Relaxed structures: Rb3O4F

In Rb3O4F, every Rb atom was replaced by Na, K or Cs. Each began in the structure of Rb3O4F, and the atoms and the lattice relaxed within its symmetry.

Rb3O4F (I4/mmm), relaxed in MS-B86bl (VASP):
{"group": "I4/mmm", "cell": {"a": 4.221, "c": 20.776}, "sites": [["F", "2b", 0, 0, 0.5], ["O", "4e", 0, 0, 0.1379], ["O", "4e", 0, 0, 0.2038], ["Rb", "2a", 0, 0, 0], ["Rb", "4e", 0, 0, 0.3404]]}

Rb3O4F (I4/mmm), relaxed in HSE06 (our DFT code):
{"group": "I4/mmm", "cell": {"a": 4.104, "c": 19.681}, "sites": [["F", "2b", 0, 0, 0.5], ["O", "4e", 0, 0, 0.1414], ["O", "4e", 0, 0, 0.208], ["Rb", "2a", 0, 0, 0], ["Rb", "4e", 0, 0, 0.3436]]}

Rb3O4F (I4/mmm), relaxed in HSEsol (our DFT code):
{"group": "I4/mmm", "cell": {"a": 4.019, "c": 19.229}, "sites": [["F", "2b", 0, 0, 0.5], ["O", "4e", 0, 0, 0.1421], ["O", "4e", 0, 0, 0.2098], ["Rb", "2a", 0, 0, 0], ["Rb", "4e", 0, 0, 0.345]]}

Na3O4F (I4/mmm), unstable to distortion according to a learned potential, relaxed in PBEsol (our DFT code):
{"group": "I4/mmm", "cell": {"a": 3.376, "c": 16.892}, "sites": [["F", "2b", 0, 0, 0.5], ["Na", "2a", 0, 0, 0], ["Na", "4e", 0, 0, 0.35], ["O", "4e", 0, 0, 0.135], ["O", "4e", 0, 0, 0.2144]]}

Na3O4F (I4/mmm), unstable to distortion according to a learned potential, relaxed in HSE06 (our DFT code):
{"group": "I4/mmm", "cell": {"a": 3.401, "c": 16.766}, "sites": [["F", "2b", 0, 0, 0.5], ["Na", "2a", 0, 0, 0], ["Na", "4e", 0, 0, 0.3508], ["O", "4e", 0, 0, 0.1368], ["O", "4e", 0, 0, 0.2157]]}

Na3O4F (I4/mmm), unstable to distortion according to a learned potential, relaxed in HSEsol (our DFT code):
{"group": "I4/mmm", "cell": {"a": 3.355, "c": 16.483}, "sites": [["F", "2b", 0, 0, 0.5], ["Na", "2a", 0, 0, 0], ["Na", "4e", 0, 0, 0.3519], ["O", "4e", 0, 0, 0.1375], ["O", "4e", 0, 0, 0.2173]]}

K3O4F (I4/mmm), relaxed in HSE06 (our DFT code):
{"group": "I4/mmm", "cell": {"a": 3.878, "c": 18.807}, "sites": [["F", "2b", 0, 0, 0.5], ["K", "2a", 0, 0, 0], ["K", "4e", 0, 0, 0.3443], ["O", "4e", 0, 0, 0.1397], ["O", "4e", 0, 0, 0.2094]]}

K3O4F (I4/mmm), relaxed in HSEsol (our DFT code):
{"group": "I4/mmm", "cell": {"a": 3.804, "c": 18.403}, "sites": [["F", "2b", 0, 0, 0.5], ["K", "2a", 0, 0, 0], ["K", "4e", 0, 0, 0.3455], ["O", "4e", 0, 0, 0.1403], ["O", "4e", 0, 0, 0.2111]]}

Cs3O4F (I4/mmm), relaxed in MS-B86bl (VASP):
{"group": "I4/mmm", "cell": {"a": 4.495, "c": 21.876}, "sites": [["Cs", "2a", 0, 0, 0], ["Cs", "4e", 0, 0, 0.3397], ["F", "2b", 0, 0, 0.5], ["O", "4e", 0, 0, 0.1396], ["O", "4e", 0, 0, 0.202]]}

Cs3O4F (I4/mmm), relaxed in HSE06 (our DFT code):
{"group": "I4/mmm", "cell": {"a": 4.371, "c": 20.702}, "sites": [["Cs", "2a", 0, 0, 0], ["Cs", "4e", 0, 0, 0.3432], ["F", "2b", 0, 0, 0.5], ["O", "4e", 0, 0, 0.1438], ["O", "4e", 0, 0, 0.207]]}

Cs3O4F (I4/mmm), relaxed in HSEsol (our DFT code):
{"group": "I4/mmm", "cell": {"a": 4.268, "c": 20.18}, "sites": [["Cs", "2a", 0, 0, 0], ["Cs", "4e", 0, 0, 0.3449], ["F", "2b", 0, 0, 0.5], ["O", "4e", 0, 0, 0.1448], ["O", "4e", 0, 0, 0.2092]]}

Cs3O4F (I4/mmm), held on the lattice of Rb3O4F, relaxed in HSE06 (our DFT code):
{"group": "I4/mmm", "cell": {"a": 4.104, "c": 19.684}, "sites": [["Cs", "2a", 0, 0, 0], ["Cs", "4e", 0, 0, 0.3483], ["F", "2b", 0, 0, 0.5], ["O", "4e", 0, 0, 0.146], ["O", "4e", 0, 0, 0.2122]]}

Cs3O4F (I4/mmm), held on the lattice of Rb3O4F, relaxed in HSEsol (our DFT code):
{"group": "I4/mmm", "cell": {"a": 4.018, "c": 19.233}, "sites": [["Cs", "2a", 0, 0, 0], ["Cs", "4e", 0, 0, 0.3496], ["F", "2b", 0, 0, 0.5], ["O", "4e", 0, 0, 0.1464], ["O", "4e", 0, 0, 0.2137]]}
